Relaxed structures: AlCu

Films of AlCu with (110) faces were cut to different thicknesses. Each has the bulk's composition, and bare surfaces. The in-plane lattice was held at the bulk's, and all atoms relaxed.

The (110) surface of AlCu (P4/mmm), 6.0 Å film, relaxed in PBEsol (VASP):
6
Lattice="3.2364 0 0 0 4.0098 0 0 0 16.9992" pbc="T T F"
Al 0 2.005 6.407
Cu 1.618 0 6.561
Al 0 0 8.5
Cu 1.618 2.005 8.5
Cu 1.618 0 10.438
Al 0 2.005 10.592

The (110) surface of AlCu (P4/mmm), 10.0 Å film, relaxed in PBEsol (VASP):
10
Lattice="3.2364 0 0 0 4.0098 0 0 0 20.9984" pbc="T T F"
Al 0 2.005 6.349
Cu 1.618 0 6.54
Al 0 0 8.472
Cu 1.618 2.005 8.476
Cu 1.618 0 10.499
Al 0 2.005 10.499
Al 0 0 12.526
Cu 1.618 2.005 12.522
Cu 1.618 0 14.459
Al 0 2.005 14.65

The (110) surface of AlCu (P4/mmm), 14.0 Å film, relaxed in PBEsol (VASP):
14
Lattice="3.2364 0 0 0 4.0098 0 0 0 24.9976" pbc="T T F"
Al 0 2.005 6.342
Cu 1.618 0 6.547
Al 0 0 8.46
Cu 1.618 2.005 8.464
Cu 1.618 0 10.491
Al 0 2.005 10.474
Al 0 0 12.499
Cu 1.618 2.005 12.499
Cu 1.618 0 14.507
Al 0 2.005 14.524
Al 0 0 16.537
Cu 1.618 2.005 16.534
Cu 1.618 0 18.45
Al 0 2.005 18.656

The (110) surface of AlCu (P4/mmm), 18.0 Å film, relaxed in PBEsol (VASP):
18
Lattice="3.2364 0 0 0 4.0098 0 0 0 28.9968" pbc="T T F"
Al 0 2.005 6.32
Cu 1.618 0 6.526
Al 0 0 8.444
Cu 1.618 2.005 8.454
Cu 1.618 0 10.481
Al 0 2.005 10.459
Al 0 0 12.483
Cu 1.618 2.005 12.482
Cu 1.618 0 14.498
Al 0 2.005 14.498
Al 0 0 16.514
Cu 1.618 2.005 16.515
Cu 1.618 0 18.515
Al 0 2.005 18.537
Cu 1.618 2.005 20.542
Al 0 0 20.553
Cu 1.618 0 22.471
Al 0 2.005 22.677
